Computed properties of Ta3W2Mo2 (P-1)

The starting structure is a calculated one from the Alexandria database (agm003305658).

Structure relaxed by r2SCAN in our DFT code. Relaxed separately: PBEsol (our DFT code) and the machine-learned potential PET-MAD-S 1.6.

Computing times, on virtual CPUs of a shared AMD EPYC server
Method | k-points | One run
r2SCAN (our DFT code) | 13×6×6 | 2 min on 1 CPU
r2SCAN (VASP) | 13×6×6 | not given
PBEsol (our DFT code) | 13×6×6 | 64 s on 1 CPU
r2SCAN+SOC (our DFT code) | 13×6×6 | 93 s on 4 CPUs
HSE06 (our DFT code) | 12×6×6 | 61 s on 8 CPUs
PET-MAD-S 1.6 | n/a | under 1 s on 1 CPU
One run is the wall time to compute the 7-atom cell from scratch, at fixed geometry with those k-points, plus any analysis of its bands, orbitals and charges, which differs between methods.

The density of states is a broadened average over interpolated bands, and can be 20% or more from the value at the Fermi level itself.

Property | Method and value
Formation energy (eV/atom) | r2SCAN gives −0.085, PBEsol gives −0.089, PET-MAD-S 1.6 gives −0.067
Volume per atom (Å³) | r2SCAN gives 16.59, PBEsol gives 16.29, PET-MAD-S 1.6 gives 16.66
Bulk modulus (GPa) | PBEsol gives 261, PET-MAD-S 1.6 gives 183
Density of states at E_F (states/eV per atom) | r2SCAN gives 0.59, PBEsol gives 0.57
Shear modulus (GPa) | PBEsol gives 101, PET-MAD-S 1.6 gives 80
Debye temperature from elasticity (K) | PBEsol gives 330, PET-MAD-S 1.6 gives 294
Highest phonon at Γ (cm⁻¹) | PBEsol gives 229, PET-MAD-S 1.6 gives 195

It has no band gap in r2SCAN, and the states at the Fermi level are mainly Ta d, Mo d and W d. It has none in HSE06 either.

At 0 K, PBEsol finds no imaginary vibration at the zone centre.

data_Ta3W2Mo2
_symmetry_space_group_name_H-M 'P-1'
_symmetry_Int_Tables_number 2
_cell_length_a 2.816
_cell_length_b 6.942
_cell_length_c 6.946
_cell_angle_alpha 117.85
_cell_angle_beta 98.08
_cell_angle_gamma 97.02
loop_
_atom_site_label
_atom_site_fract_x
_atom_site_fract_y
_atom_site_fract_z
Mo1 0.2859 0.717 0.1464
Ta1 0 0 0
Ta2 0.5793 0.4315 0.2838
W1 0.8514 0.1402 0.4313